Relaxed structures: Ca3ScPt4

In Ca3ScPt4, every Ca atom was replaced by Sr, Ba, La or Eu. Each began in the structure of Ca3ScPt4, and the atoms and the lattice relaxed within its symmetry.

Ca3ScPt4 (P4/mmm), relaxed in r2SCAN:
{"group": "P4/mmm", "cell": {"a": 3.379, "c": 14.036}, "sites": [["Ca", "1a", 0, 0, 0], ["Ca", "2g", 0, 0, 0.2522], ["Pt", "2h", 0.5, 0.5, 0.1278], ["Pt", "2h", 0.5, 0.5, 0.3942], ["Sc", "1b", 0, 0, 0.5]]}

Ca3ScPt4 (P4/mmm), relaxed in HSE06:
{"group": "P4/mmm", "cell": {"a": 3.387, "c": 14.148}, "sites": [["Ca", "1a", 0, 0, 0], ["Ca", "2g", 0, 0, 0.2525], ["Pt", "2h", 0.5, 0.5, 0.128], ["Pt", "2h", 0.5, 0.5, 0.395], ["Sc", "1b", 0, 0, 0.5]]}

Ca3ScPt4 (P4/mmm), relaxed in HSE03:
{"group": "P4/mmm", "cell": {"a": 3.388, "c": 14.156}, "sites": [["Ca", "1a", 0, 0, 0], ["Ca", "2g", 0, 0, 0.2526], ["Pt", "2h", 0.5, 0.5, 0.128], ["Pt", "2h", 0.5, 0.5, 0.3951], ["Sc", "1b", 0, 0, 0.5]]}

Sr3ScPt4 (P4/mmm), relaxed in r2SCAN:
{"group": "P4/mmm", "cell": {"a": 3.512, "c": 14.688}, "sites": [["Pt", "2h", 0.5, 0.5, 0.1299], ["Pt", "2h", 0.5, 0.5, 0.4036], ["Sc", "1b", 0, 0, 0.5], ["Sr", "1a", 0, 0, 0], ["Sr", "2g", 0, 0, 0.2562]]}

Sr3ScPt4 (P4/mmm), relaxed in HSE06:
{"group": "P4/mmm", "cell": {"a": 3.513, "c": 14.776}, "sites": [["Pt", "2h", 0.5, 0.5, 0.1299], ["Pt", "2h", 0.5, 0.5, 0.4036], ["Sc", "1b", 0, 0, 0.5], ["Sr", "1a", 0, 0, 0], ["Sr", "2g", 0, 0, 0.2556]]}

Sr3ScPt4 (P4/mmm), relaxed in HSE03:
{"group": "P4/mmm", "cell": {"a": 3.516, "c": 14.782}, "sites": [["Pt", "2h", 0.5, 0.5, 0.1299], ["Pt", "2h", 0.5, 0.5, 0.4037], ["Sc", "1b", 0, 0, 0.5], ["Sr", "1a", 0, 0, 0], ["Sr", "2g", 0, 0, 0.2557]]}

Ba3ScPt4 (P4/mmm), relaxed in r2SCAN:
{"group": "P4/mmm", "cell": {"a": 3.608, "c": 15.329}, "sites": [["Ba", "1a", 0, 0, 0], ["Ba", "2g", 0, 0, 0.2592], ["Pt", "2h", 0.5, 0.5, 0.1319], ["Pt", "2h", 0.5, 0.5, 0.4099], ["Sc", "1b", 0, 0, 0.5]]}

Ba3ScPt4 (P4/mmm), relaxed in HSE06:
{"group": "P4/mmm", "cell": {"a": 3.612, "c": 15.328}, "sites": [["Ba", "1a", 0, 0, 0], ["Ba", "2g", 0, 0, 0.2586], ["Pt", "2h", 0.5, 0.5, 0.1318], ["Pt", "2h", 0.5, 0.5, 0.4097], ["Sc", "1b", 0, 0, 0.5]]}

Ba3ScPt4 (P4/mmm), relaxed in HSE03:
{"group": "P4/mmm", "cell": {"a": 3.613, "c": 15.344}, "sites": [["Ba", "1a", 0, 0, 0], ["Ba", "2g", 0, 0, 0.2586], ["Pt", "2h", 0.5, 0.5, 0.1319], ["Pt", "2h", 0.5, 0.5, 0.4097], ["Sc", "1b", 0, 0, 0.5]]}

La3ScPt4 (P4/mmm), relaxed in r2SCAN:
{"group": "P4/mmm", "cell": {"a": 3.536, "c": 14.449}, "sites": [["La", "1a", 0, 0, 0], ["La", "2g", 0, 0, 0.2617], ["Pt", "2h", 0.5, 0.5, 0.1299], ["Pt", "2h", 0.5, 0.5, 0.3994], ["Sc", "1b", 0, 0, 0.5]]}

La3ScPt4 (P4/mmm), relaxed in HSE06:
{"group": "P4/mmm", "cell": {"a": 3.547, "c": 14.404}, "sites": [["La", "1a", 0, 0, 0], ["La", "2g", 0, 0, 0.2618], ["Pt", "2h", 0.5, 0.5, 0.1298], ["Pt", "2h", 0.5, 0.5, 0.3993], ["Sc", "1b", 0, 0, 0.5]]}

La3ScPt4 (P4/mmm), relaxed in HSE03:
{"group": "P4/mmm", "cell": {"a": 3.549, "c": 14.409}, "sites": [["La", "1a", 0, 0, 0], ["La", "2g", 0, 0, 0.2617], ["Pt", "2h", 0.5, 0.5, 0.1299], ["Pt", "2h", 0.5, 0.5, 0.3994], ["Sc", "1b", 0, 0, 0.5]]}

Eu3ScPt4 (P4/mmm), spin-polarized, relaxed in r2SCAN:
{"group": "P4/mmm", "cell": {"a": 3.461, "c": 14.331}, "sites": [["Eu", "1a", 0, 0, 0], ["Eu", "2g", 0, 0, 0.2571], ["Pt", "2h", 0.5, 0.5, 0.1292], ["Pt", "2h", 0.5, 0.5, 0.3989], ["Sc", "1b", 0, 0, 0.5]]}

Eu3ScPt4 (P4/mmm), spin-polarized, relaxed in HSE06:
{"group": "P4/mmm", "cell": {"a": 3.477, "c": 14.618}, "sites": [["Eu", "1a", 0, 0, 0], ["Eu", "2g", 0, 0, 0.2554], ["Pt", "2h", 0.5, 0.5, 0.1299], ["Pt", "2h", 0.5, 0.5, 0.4013], ["Sc", "1b", 0, 0, 0.5]]}

Eu3ScPt4 (P4/mmm), spin-polarized, relaxed in HSE03:
{"group": "P4/mmm", "cell": {"a": 3.479, "c": 14.614}, "sites": [["Eu", "1a", 0, 0, 0], ["Eu", "2g", 0, 0, 0.2555], ["Pt", "2h", 0.5, 0.5, 0.1299], ["Pt", "2h", 0.5, 0.5, 0.4013], ["Sc", "1b", 0, 0, 0.5]]}

La3ScPt4 (P4/mmm), held on the lattice of Ca3ScPt4, relaxed in PBEsol:
{"group": "P4/mmm", "cell": {"a": 3.33, "c": 14.054}, "sites": [["La", "1a", 0, 0, 0], ["La", "2g", 0, 0, 0.2615], ["Pt", "2h", 0.5, 0.5, 0.1296], ["Pt", "2h", 0.5, 0.5, 0.3981], ["Sc", "1b", 0, 0, 0.5]]}

La3ScPt4 (P4/mmm), held on the lattice of Ca3ScPt4, relaxed in r2SCAN:
{"group": "P4/mmm", "cell": {"a": 3.379, "c": 14.045}, "sites": [["La", "1a", 0, 0, 0], ["La", "2g", 0, 0, 0.2617], ["Pt", "2h", 0.5, 0.5, 0.1297], ["Pt", "2h", 0.5, 0.5, 0.3982], ["Sc", "1b", 0, 0, 0.5]]}

La3ScPt4 (P4/mmm), held on the lattice of Ca3ScPt4, relaxed in HSE06:
{"group": "P4/mmm", "cell": {"a": 3.386, "c": 14.152}, "sites": [["La", "1a", 0, 0, 0], ["La", "2g", 0, 0, 0.2622], ["Pt", "2h", 0.5, 0.5, 0.1297], ["Pt", "2h", 0.5, 0.5, 0.3983], ["Sc", "1b", 0, 0, 0.5]]}

La3ScPt4 (P4/mmm), held on the lattice of Ca3ScPt4, relaxed in HSE03:
{"group": "P4/mmm", "cell": {"a": 3.388, "c": 14.159}, "sites": [["La", "1a", 0, 0, 0], ["La", "2g", 0, 0, 0.262], ["Pt", "2h", 0.5, 0.5, 0.1297], ["Pt", "2h", 0.5, 0.5, 0.3984], ["Sc", "1b", 0, 0, 0.5]]}
